Triclinic CaCl4 from first principles

This crystal was modelled from SrCl4 (P-1) by replacing Sr by Ca.

Structure relaxed by r2SCAN in our DFT code. Also run on that structure: the hybrid HSE06 (VASP) and the hybrid DD-PBE0 (VASP). Relaxed separately: PBEsol (our DFT code).

Computing times, on virtual CPUs of a shared AMD EPYC server
Method | k-points | One run
r2SCAN (our DFT code) | 6×4×4 | 96 s on 1 CPU
PBEsol (our DFT code) | 6×4×4 | 75 s on 1 CPU
DD-PBE0 (VASP) | 3×2×2 | not given
HSE06 (VASP) | 3×2×2 | not given
One run is the wall time to compute the 10-atom cell from scratch, at fixed geometry with those k-points, plus any analysis of its bands, orbitals and charges, which differs between methods. One run of DD-PBE0 (VASP) leaves out the run for its permittivity.

The DD-PBE0 k-mesh misses a band edge, which was reached by a step of 0.13 eV along the r2SCAN bands. DD-PBE0 is a dielectric-dependent global hybrid on PBE, whose share of exact exchange is 1/ε∞. By the cell's electronic permittivity in r2SCAN, 1/ε∞ is 28.8%.

The crystal is triclinic (P-1). Its primitive cell in fractional coordinates:
a, b, c = 5.19, 7.547, 7.69 Å; α, β, γ = 106.06°, 95.29°, 110.2°
Cl 0.1975 0.0022 0.8268
Cl 0.8025 0.9978 0.1732
Cl 0.2455 0.5354 0.8613
Cl 0.7545 0.4646 0.1387
Cl 0.2968 0.1762 0.4102
Cl 0.7032 0.8238 0.5898
Cl 0.3025 0.6795 0.4188
Cl 0.6975 0.3205 0.5812
Ca 0.1763 0.313 0.1
Ca 0.8237 0.687 0.9

Ca has 7 Cl at 2.72 to 2.96 Å.

Band gap (eV): r2SCAN gives 2.89, HSE06 gives 3.99, PBEsol gives 2.52, DD-PBE0 gives 5.01
Formation energy (eV/atom): r2SCAN gives −1.644, PBEsol gives −1.503
Volume per atom (Å³): r2SCAN gives 26.57, PBEsol gives 25.84
Mean static permittivity: r2SCAN gives 9.0, PBEsol gives 10.3
Bulk modulus (GPa): PBEsol gives 15
Harmonic-mean hole mass (m_e): r2SCAN gives 1.85, PBEsol gives 1.75
Mean electronic permittivity: r2SCAN gives 3.47, PBEsol gives 3.89
Shear modulus (GPa): PBEsol gives 7

In r2SCAN the gap is nearly direct; the valence edge is mainly Cl p; the conduction edge is mainly Cl p. The machine-learned potential SevenNet-l3i5+D3(BJ) has no result, as it relaxes the parent to another structure.

At 0 K, r2SCAN finds no imaginary vibration at the zone centre.